Relaxed structures: In2Al5As7

Biaxial strain was applied to In2Al5As7 in the (110) plane. Positive strain is tensile. Indices refer to the conventional cell of the ordered crystal (I-4m2). On the cubic axes of the simpler crystal in which Al and In aren't told apart, (110) is of the type {100}. The atoms and the rest of the lattice relaxed, so that the only stress is the imposed one.

In2Al5As7 (I-4m2), -3% biaxial strain in the (110) plane, relaxed in PBEsol (VASP):
{"group": "F222", "cell": {"a": 5.623, "b": 5.972, "c": 39.3}, "sites": [["Al", "4d", 0.25, 0.25, 0.75], ["Al", "8h", 0.25, 0.25, 0.0343], ["Al", "8h", 0.25, 0.25, 0.6028], ["As", "4a", 0, 0, 0], ["As", "8g", 0, 0, 0.1365], ["As", "8g", 0, 0, 0.2837], ["As", "8g", 0, 0, 0.4315], ["In", "8h", 0.25, 0.25, 0.1764]]}

In2Al5As7 (I-4m2), -1.5% biaxial strain in the (110) plane, relaxed in PBEsol (VASP):
{"group": "F222", "cell": {"a": 5.71, "b": 5.886, "c": 39.908}, "sites": [["Al", "4a", 0, 0, 0], ["Al", "8g", 0, 0, 0.1471], ["Al", "8g", 0, 0, 0.2843], ["As", "4c", 0.25, 0.25, 0.25], ["As", "8h", 0.25, 0.25, 0.1134], ["As", "8h", 0.25, 0.25, 0.5337], ["As", "8h", 0.25, 0.25, 0.6814], ["In", "8g", 0, 0, 0.4264]]}

In2Al5As7 (I-4m2), +1.5% biaxial strain in the (110) plane, relaxed in PBEsol (VASP):
{"group": "F222", "cell": {"a": 5.706, "b": 5.884, "c": 41.123}, "sites": [["Al", "4a", 0, 0, 0], ["Al", "8g", 0, 0, 0.147], ["Al", "8g", 0, 0, 0.2843], ["As", "4d", 0.25, 0.25, 0.75], ["As", "8h", 0.25, 0.25, 0.0338], ["As", "8h", 0.25, 0.25, 0.1814], ["As", "8h", 0.25, 0.25, 0.6132], ["In", "8g", 0, 0, 0.4264]]}

In2Al5As7 (I-4m2), +3% biaxial strain in the (110) plane, relaxed in PBEsol (VASP):
{"group": "F222", "cell": {"a": 5.611, "b": 5.971, "c": 41.731}, "sites": [["Al", "4a", 0, 0, 0], ["Al", "8g", 0, 0, 0.1469], ["Al", "8g", 0, 0, 0.2843], ["As", "4d", 0.25, 0.25, 0.75], ["As", "8h", 0.25, 0.25, 0.0339], ["As", "8h", 0.25, 0.25, 0.1813], ["As", "8h", 0.25, 0.25, 0.6131], ["In", "8g", 0, 0, 0.4265]]}

In2Al5As7 (I-4m2), +3% biaxial strain in the (110) plane, other dimensions held, relaxed in PBEsol (VASP):
{"group": "F222", "cell": {"a": 5.797, "b": 5.971, "c": 41.731}, "sites": [["Al", "4a", 0, 0, 0], ["Al", "8g", 0, 0, 0.147], ["Al", "8g", 0, 0, 0.2843], ["As", "4d", 0.25, 0.25, 0.75], ["As", "8h", 0.25, 0.25, 0.0339], ["As", "8h", 0.25, 0.25, 0.1813], ["As", "8h", 0.25, 0.25, 0.6131], ["In", "8g", 0, 0, 0.4265]]}
